Crystal record: CuInSn (P4mm)

The starting structure is that of In (I4/mmm), with 1/3 of the In replaced by Sn and 1/3 of the In replaced by Cu in one ordered arrangement.

The geometry is from PBEsol (GPAW, 550 eV cutoff) under symmetry constraints. Values from the machine-learned potential PET-OMAD-S and optB88-vdW (VASP) follow a separate relaxation.

Computing times, on virtual CPUs of a shared Intel Xeon server
Method | k-points | One run
PBEsol (GPAW) | 12×12×3 | 2.4 min on 4 CPUs
optB88-vdW (VASP) | 12×12×3 | not given
SCAN (VASP) | 12×12×3 | not given
PET-OMAD-S | n/a | under 1 s on 1 CPU
One run is the wall time to compute the 6-atom cell from scratch, at fixed geometry with those k-points, plus any analysis of its bands, orbitals and charges, which differs between methods.

A machine-learned potential finds that this structure, once disturbed, distorts and gains at least 61 meV per atom. The density of states is a broadened average over interpolated bands, and can be 20% or more from the value at the Fermi level itself. The k-mesh alone can make changes of about 3% in the density of states, so its trend here is hardly resolved.

The crystal is tetragonal (P4mm). Its primitive cell in POSCAR format:
CuInSn
1.0
3.1798 0 0
0 3.1796 0
0 0 12.0182
Cu In Sn
2 2 2
Direct
0.5 0.5 0.5178
0.5 0.5 0.8176
0 0 0.9561
0.5 0.5 0.1625
0 0 0.3761
0 0 0.6699

Formation energy (eV/atom): PBEsol gives 0.089, PET-OMAD-S gives 0.098, optB88-vdW gives 0.116
Volume per atom (Å³): PBEsol gives 20.25, PET-OMAD-S gives 20.39, optB88-vdW gives 21.84
Bulk modulus (GPa): PET-OMAD-S gives 57
Density of states at E_F (states/eV per atom): PBEsol gives 0.41, optB88-vdW gives 0.45

It has no band gap in PBEsol.

At 0 K, PET-OMAD-S finds it unstable, with imaginary vibration in a supercell of 24 atoms (down to 52i cm⁻¹). In PBEsol it is unstable against its elements.